CuGa3As2Te2 (P-4m2)

The starting structure is a calculated one, made by putting other elements into a structure from the Materials Project or the Crystallography Open Database and relaxing it with the learned potential PET-OMat.

Method
Structure relaxed by r2SCAN in our DFT code. Also run on that structure: the hybrid HSE06 (VASP).

Computing times, on virtual CPUs of a shared AMD EPYC server
Method | k-points | One run
r2SCAN (our DFT code) | 6×6×2 | 43 s on 1 CPU
r2SCAN+rVV10 (our DFT code) | 6×6×2 | 27 s on 1 CPU
MVS (VASP) | 6×6×2 | not given
B1WC (VASP) | 3×3×1 | not given
HSE06 (VASP) | 3×3×1 | not given
One run is the wall time to compute the 8-atom cell from scratch, at fixed geometry with those k-points, plus any analysis of its bands, orbitals and charges, which differs between methods.

Spin-orbit coupling is left out of the properties listed below, though the crystal holds Te. For the thermal conductivity, force constants were fitted to randomly displaced supercells, with k-meshes of their own, for the phonons' Boltzmann equation with three-phonon, four-phonon and isotope scattering. The crystal is perfect, ordered and at its 0 K volume, and conduction and scattering by electrons are left out. With r2SCAN or PBEsol, half of about 90 measured crystals came within a fifth and nine in ten within a factor of 2, not counting the softest and most anharmonic, for which no value is given. Where a gap was too narrow for Born charges, long-range dipole forces are left out, which in tests changed a value by up to about 10%. A learned potential lacks long-range dipole forces, and is typically 10 to 25% from DFT.

Structure
data_CuGa3As2Te2
_symmetry_space_group_name_H-M 'P-4m2'
_symmetry_Int_Tables_number 115
_cell_length_a 4.119
_cell_length_b 4.119
_cell_length_c 11.769
_cell_angle_alpha 90
_cell_angle_beta 90
_cell_angle_gamma 90
loop_
_atom_site_label
_atom_site_fract_x
_atom_site_fract_y
_atom_site_fract_z
Cu1 0 0 0
Ga1 0 0 0.5
Ga2 0.5 0.5 0.2654
As1 0 0.5 0.3823
Te1 0.5 0 0.1262

Properties
Band gap (eV): r2SCAN gives 0.35, HSE06 gives 0.95
Formation energy (eV/atom): r2SCAN gives −0.383
Volume per atom (Å³): r2SCAN gives 24.96
Mean lattice thermal conductivity at 300 K (W/(m K)): r2SCAN gives 13.8

In r2SCAN the valence edge is mainly Te p and Cu d. Local-orbital WC in the program SIESTA disagrees on the band gap, giving 0.00 eV. PBEsol in our DFT code disagrees on the band gap, giving 0.00 eV.

Stability
At 0 K, r2SCAN finds no imaginary vibration at the zone centre.